Relaxed structures: HfFe6Ga6

Biaxial strain was applied to HfFe6Ga6 in the (001) plane. Positive strain is tensile. Indices refer to the conventional cell of the ordered crystal (Immm). The atoms and the rest of the lattice relaxed, so that the only stress is the imposed one.

HfFe6Ga6 (Immm), spin-polarized, relaxed in LDA (VASP):
{"group": "Immm", "cell": {"a": 4.863, "b": 8.113, "c": 8.362}, "sites": [["Fe", "4h", 0, 0.2579, 0.5], ["Fe", "8k", 0.25, 0.25, 0.25], ["Ga", "4g", 0, 0.333, 0], ["Ga", "4i", 0, 0, 0.3415], ["Ga", "4j", 0, 0.5, 0.323], ["Hf", "2a", 0, 0, 0]]}

HfFe6Ga6 (Immm), -1.5% biaxial strain in the (001) plane, spin-polarized, relaxed in LDA (VASP):
{"group": "Immm", "cell": {"a": 4.79, "b": 7.992, "c": 8.446}, "sites": [["Fe", "4h", 0, 0.2583, 0.5], ["Fe", "8k", 0.25, 0.25, 0.25], ["Ga", "4g", 0, 0.3354, 0], ["Ga", "4i", 0, 0, 0.342], ["Ga", "4j", 0, 0.5, 0.324], ["Hf", "2a", 0, 0, 0]]}

HfFe6Ga6 (Immm), +1.5% biaxial strain in the (001) plane, spin-polarized, relaxed in LDA (VASP):
{"group": "Immm", "cell": {"a": 4.936, "b": 8.235, "c": 8.285}, "sites": [["Fe", "4h", 0, 0.2576, 0.5], ["Fe", "8k", 0.25, 0.25, 0.25], ["Ga", "4g", 0, 0.3303, 0], ["Ga", "4i", 0, 0, 0.3412], ["Ga", "4j", 0, 0.5, 0.322], ["Hf", "2a", 0, 0, 0]]}

HfFe6Ga6 (Immm), +3% biaxial strain in the (001) plane, spin-polarized, relaxed in LDA (VASP):
{"group": "Immm", "cell": {"a": 5.009, "b": 8.212, "c": 8.357}, "sites": [["Fe", "4j", 0, 0.5, 0.2574], ["Fe", "8k", 0.25, 0.25, 0.25], ["Ga", "4g", 0, 0.3411, 0], ["Ga", "4h", 0, 0.3211, 0.5], ["Ga", "4i", 0, 0, 0.3275], ["Hf", "2a", 0, 0, 0]]}

HfFe6Ga6 (Immm), +3% biaxial strain in the (001) plane, other dimensions held, spin-polarized, relaxed in LDA (VASP):
{"group": "Immm", "cell": {"a": 5.009, "b": 8.357, "c": 8.362}, "sites": [["Fe", "4h", 0, 0.2567, 0.5], ["Fe", "8k", 0.25, 0.25, 0.25], ["Ga", "4g", 0, 0.3266, 0], ["Ga", "4i", 0, 0, 0.3407], ["Ga", "4j", 0, 0.5, 0.3231], ["Hf", "2a", 0, 0, 0]]}
